Crystal record: SnMg5Se4Te2 (P3m1)

This crystal was built from PbCd5Se4Te2 (P3m1; itself made from CdSe by substitution) by replacing Cd by Mg, then replacing Pb by Sn.

HSE06: hybrid DFT (VASP), gave the structure
r2SCAN: meta-GGA DFT (VASP), relaxed for itself
PET-OMat-S: machine-learned potential, relaxed for itself

Computing times, on virtual CPUs of a shared Intel Xeon server
Method | k-points | One run
HSE06 (VASP) | 5×5×1 | not given
r2SCAN (VASP) | 7×7×1 | not given
rSCAN (GPAW) | 7×7×1 | 5.5 min on 2 CPUs
DD-RSH-CAM (VASP) | 4×4×1 | not given
PET-OMat-S | n/a | under 1 s on 1 CPU
One run is the wall time to compute the 12-atom cell from scratch, at fixed geometry with those k-points, plus any analysis of its bands, orbitals and charges, which differs between methods. One run of DD-RSH-CAM (VASP) leaves out the run for its permittivity. Semilocal runs correct the energies, forces and stresses of HSE06 (VASP) for a coarse k-mesh, and a single run's time leaves them out.

A machine-learned potential finds that this structure, once disturbed, distorts and gains at least 32 meV per atom. Spin-orbit coupling is left out of the properties listed below, though the crystal holds Te.

The crystal is trigonal (P3m1). Its primitive cell in fractional coordinates:
a, b, c = 4.383, 4.383, 21.914 Å; α, β, γ = 90°, 90°, 120°
Se 0.6667 0.3333 0.2798
Se 0.3333 0.6667 0.1309
Se 0.6667 0.3333 0.605
Se 0.6667 0.3333 0.9822
Mg 0.6667 0.3333 0.1615
Mg 0.3333 0.6667 0.31
Mg 0.6667 0.3333 0.4857
Mg 0.6667 0.3333 0.8641
Mg 0.3333 0.6667 0.0125
Te 0.3333 0.6667 0.4394
Te 0.3333 0.6667 0.8156
Sn 0.3333 0.6667 0.6651

Sn has 3 Se at 2.85 and 1 Te at 3.30 Å.

At 0 K, PET-OMat-S finds a vibration that is very soft or unstable.

Property | HSE06 | r2SCAN | PET-OMat-S
Band gap (eV) | 1.58 | 1.26 | n/a
Formation energy (eV/atom) | −1.059 | −1.093 | −0.941
Volume per atom (Å³) | 30.38 | 30.34 | 31.14
Harmonic-mean electron mass (m_e) | 0.845 | 0.912 | n/a
Harmonic-mean hole mass (m_e) | 1.74 | 1.90 | n/a

In HSE06 the gap is indirect. mBJ in the program VASP has no result, as it failed a test of convergence.